Relaxed structures: In2Ga2BAs5

Films of In2Ga2BAs5 with (010) faces were cut to different thicknesses. Each has the bulk's composition, and bare surfaces. Indices refer to the conventional cell of the ordered crystal (Cm). The in-plane lattice was held at the bulk's, and all atoms relaxed.

The (010) surface of In2Ga2BAs5 (Cm), 4.0 Å film, relaxed in HSE06:
20
Lattice="12.1358 0.0007 0 -2.8338 9.4233 0 0 0 14.9825" pbc="T T F"
As 2.84 3.234 5.748
As 4.244 6.911 6.159
As -1.467 8.51 6.425
As 9.852 5.289 6.522
As 8.11 1.622 6.647
Ga 4.431 4.61 6.941
In 3.121 0.959 6.978
B -0.973 6.696 7.215
Ga 9.926 3.03 7.478
In 1.068 3.904 7.512
Ga 2.441 7.741 7.505
In 5.719 8.616 7.471
B 6.512 1.985 7.767
In 7.772 5.671 8.005
Ga 9.082 9.322 8.041
As 0.625 6.333 8.336
As 5.201 0.577 8.46
As 6.018 3.799 8.557
As -0.407 2.199 8.823
As 7.491 7.946 9.234

The (010) surface of In2Ga2BAs5 (Cm), 4.0 Å film, relaxed in PBEsol:
20
Lattice="12.0867 -0.0001 0 -2.8229 9.3954 0 0 0 14.9825" pbc="T T F"
As 2.834 3.221 5.744
As 4.227 6.882 6.16
As -1.462 8.477 6.415
As 9.82 5.277 6.509
As 8.08 1.621 6.635
In 3.098 0.958 6.999
Ga 4.403 4.593 6.961
B -0.967 6.676 7.219
Ga 9.886 3.028 7.478
In 1.061 3.894 7.504
Ga 2.431 7.726 7.504
In 5.693 8.591 7.478
B 6.488 1.979 7.764
In 7.73 5.655 7.983
Ga 9.035 9.291 8.022
As 0.625 6.319 8.348
As 5.188 0.58 8.473
As 5.993 3.78 8.568
As -0.405 2.185 8.822
As 7.466 7.918 9.238

The (010) surface of In2Ga2BAs5 (Cm), 4.0 Å film, relaxed in r2SCAN:
20
Lattice="12.1295 0.0087 0 -2.8261 9.4204 0 0 0 14.9825" pbc="T T F"
As 2.851 3.234 5.746
As 4.247 6.909 6.173
As -1.47 8.511 6.431
As 9.851 5.288 6.522
As 8.111 1.633 6.658
Ga 4.426 4.612 6.942
In 3.114 0.96 6.984
B -0.971 6.694 7.21
Ga 9.925 3.039 7.478
In 1.075 3.905 7.505
Ga 2.447 7.745 7.505
In 5.726 8.62 7.477
B 6.507 1.988 7.772
In 7.765 5.674 7.998
Ga 9.078 9.327 8.04
As 0.633 6.338 8.325
As 5.199 0.574 8.46
As 6.008 3.805 8.552
As -0.405 2.194 8.809
As 7.503 7.949 9.237

The (010) surface of In2Ga2BAs5 (Cm), 5.9 Å film, relaxed in HSE06:
30
Lattice="12.1358 0.0007 0 -2.8338 9.4233 0 0 0 16.965" pbc="T T F"
As 2.628 3.308 6.06
As 9.828 5.352 6.246
As 3.73 6.924 6.242
As -1.428 8.484 6.32
As 7.775 1.818 6.544
In 5.561 8.697 6.745
In 3.267 0.885 6.752
Ga 4.453 4.676 6.821
Ga 9.908 3.002 6.926
B -0.938 6.641 7.037
As 5.247 0.558 8.482
B 6.876 1.942 8.482
As -0.521 2.117 8.482
In 1.502 3.779 8.482
As 6.164 3.959 8.482
In 8.313 5.562 8.482
As 0.487 6.281 8.482
Ga 2.753 7.494 8.482
As 7.427 8.008 8.482
Ga -2.544 9.151 8.482
B -0.938 6.641 9.928
Ga 9.908 3.002 10.038
Ga 4.453 4.676 10.144
In 3.267 0.885 10.213
In 5.561 8.697 10.22
As 7.775 1.818 10.421
As -1.428 8.484 10.645
As 9.828 5.352 10.719
As 3.73 6.924 10.723
As 2.628 3.308 10.905

The (010) surface of In2Ga2BAs5 (Cm), 5.9 Å film, relaxed in PBEsol:
30
Lattice="12.0867 -0.0001 0 -2.8229 9.3954 0 0 0 16.965" pbc="T T F"
As 2.602 3.309 6.059
As 9.804 5.336 6.237
As 3.696 6.898 6.243
As -1.432 8.445 6.317
As 7.727 1.826 6.546
In 3.236 0.889 6.771
Ga 4.426 4.663 6.846
In 5.525 8.675 6.768
Ga 9.86 2.999 6.949
B -0.927 6.62 7.048
As 5.232 0.556 8.482
B 6.858 1.926 8.482
As -0.514 2.101 8.482
In 1.512 3.765 8.482
As 6.148 3.943 8.482
In 8.317 5.53 8.482
As 0.494 6.265 8.482
Ga 2.756 7.468 8.482
As 7.415 7.979 8.482
Ga -2.501 9.123 8.482
B -0.927 6.62 9.917
Ga 9.86 2.999 10.015
Ga 4.426 4.663 10.119
In 3.236 0.889 10.194
In 5.525 8.675 10.197
As 7.727 1.826 10.419
As -1.432 8.445 10.648
As 9.804 5.336 10.728
As 3.696 6.898 10.722
As 2.602 3.309 10.906

The (010) surface of In2Ga2BAs5 (Cm), 5.9 Å film, relaxed in r2SCAN:
30
Lattice="12.1295 0.0087 0 -2.8261 9.4204 0 0 0 16.965" pbc="T T F"
As 2.628 3.315 6.06
As 9.833 5.346 6.246
As 3.729 6.928 6.248
As -1.426 8.483 6.321
As 7.781 1.828 6.539
In 3.263 0.888 6.75
In 5.568 8.7 6.745
Ga 4.442 4.683 6.821
Ga 9.906 3.007 6.931
B -0.933 6.638 7.028
As 5.245 0.558 8.482
B 6.879 1.945 8.482
As -0.521 2.111 8.482
In 1.502 3.779 8.482
As 6.149 3.969 8.482
In 8.314 5.554 8.482
As 0.487 6.285 8.482
Ga 2.755 7.498 8.482
As 7.441 8.009 8.482
Ga -2.531 9.152 8.482
B -0.933 6.638 9.937
Ga 9.906 3.007 10.034
Ga 4.442 4.683 10.144
In 3.263 0.888 10.215
In 5.568 8.7 10.22
As 7.781 1.828 10.426
As -1.426 8.483 10.644
As 9.833 5.346 10.719
As 3.729 6.928 10.717
As 2.628 3.315 10.905

The (010) surface of In2Ga2BAs5 (Cm), 7.9 Å film, relaxed in HSE06:
40
Lattice="12.1358 0.0007 0 -2.8338 9.4233 0 0 0 18.9475" pbc="T T F"
As 2.626 3.312 5.984
As 9.882 5.371 6.245
As 3.74 6.896 6.236
As -1.414 8.487 6.319
As 7.734 1.814 6.602
In 3.209 0.922 6.842
Ga 4.408 4.647 6.901
In 5.496 8.709 6.874
Ga 9.834 3.034 7.028
B -0.957 6.678 7.143
In 1.35 3.857 8.257
In 8.227 5.564 8.326
Ga 2.682 7.497 8.389
Ga -2.646 9.232 8.353
As 5.184 0.55 8.501
B 6.79 1.932 8.492
As -0.617 2.153 8.519
As 6.121 3.94 8.516
As 7.399 8.014 8.487
As 0.421 6.344 8.628
As 7.906 1.632 10.319
As 9.835 5.262 10.447
As 4.034 6.865 10.428
As -1.364 8.651 10.431
As 2.748 3.302 10.46
B -0.695 6.643 10.455
In 3.576 0.852 10.622
Ga 10.167 2.785 10.558
Ga 4.838 4.521 10.595
In 6.001 8.569 10.69
B 6.528 1.967 11.805
Ga 2.349 7.745 11.92
Ga 9.059 9.359 12.047
In 0.845 3.997 12.074
In 7.86 5.634 12.106
As 0.249 6.525 12.346
As 6.071 3.775 12.628
As 5.231 0.659 12.702
As 11.225 2.184 12.711
As 7.277 8.024 12.964

The (010) surface of In2Ga2BAs5 (Cm), 7.9 Å film, relaxed in PBEsol:
40
Lattice="12.0867 -0.0001 0 -2.8229 9.3954 0 0 0 18.9475" pbc="T T F"
As 2.606 3.303 5.993
As 9.852 5.366 6.241
As 3.706 6.862 6.254
As -1.41 8.449 6.314
As 7.685 1.827 6.607
In 3.183 0.92 6.875
Ga 4.38 4.628 6.93
In 5.447 8.691 6.901
Ga 9.784 3.04 7.044
B -0.943 6.658 7.149
In 1.356 3.853 8.271
In 8.204 5.537 8.328
Ga -2.622 9.204 8.347
Ga 2.681 7.465 8.411
As 5.176 0.541 8.51
B 6.767 1.924 8.499
As -0.608 2.142 8.51
As 6.097 3.922 8.527
As 7.377 7.988 8.479
As 0.424 6.331 8.633
As 7.879 1.634 10.314
As 9.808 5.239 10.438
B -0.688 6.621 10.448
As 4.024 6.84 10.437
As -1.357 8.62 10.42
Ga 10.135 2.767 10.537
As 2.745 3.291 10.468
In 3.572 0.839 10.62
Ga 4.832 4.507 10.6
In 5.987 8.55 10.676
B 6.512 1.961 11.799
Ga 2.329 7.737 11.904
In 0.815 3.994 12.047
Ga 9.011 9.325 12.017
In 7.815 5.617 12.072
As 0.23 6.524 12.341
As 6.044 3.751 12.634
As 5.22 0.669 12.707
As 11.161 2.164 12.693
As 7.238 8 12.955

The (010) surface of In2Ga2BAs5 (Cm), 7.9 Å film, relaxed in r2SCAN:
40
Lattice="12.1295 0.0087 0 -2.8261 9.4204 0 0 0 18.9475" pbc="T T F"
As 2.629 3.314 5.984
As 9.886 5.367 6.246
As 3.738 6.897 6.246
As -1.417 8.488 6.327
As 7.741 1.825 6.595
In 3.205 0.921 6.842
Ga 4.401 4.652 6.896
In 5.5 8.713 6.87
Ga 9.835 3.039 7.027
B -0.949 6.676 7.135
In 1.355 3.858 8.26
In 8.225 5.561 8.322
Ga 2.689 7.498 8.395
Ga -2.644 9.233 8.358
As 5.182 0.547 8.501
B 6.787 1.938 8.486
As -0.616 2.152 8.515
As 6.108 3.949 8.512
As 7.405 8.016 8.484
As 0.431 6.347 8.621
As 7.908 1.641 10.327
As 9.834 5.262 10.447
As 4.036 6.866 10.432
As -1.37 8.655 10.435
As 2.754 3.302 10.464
B -0.69 6.643 10.461
In 3.574 0.847 10.625
Ga 10.166 2.792 10.552
Ga 4.834 4.527 10.59
In 6.007 8.573 10.688
B 6.529 1.97 11.812
Ga 2.358 7.745 11.92
In 0.848 3.998 12.077
In 7.857 5.636 12.105
Ga 9.053 9.367 12.052
As 0.263 6.531 12.352
As 6.061 3.782 12.62
As 5.234 0.653 12.702
As 11.216 2.191 12.702
As 7.281 8.028 12.963
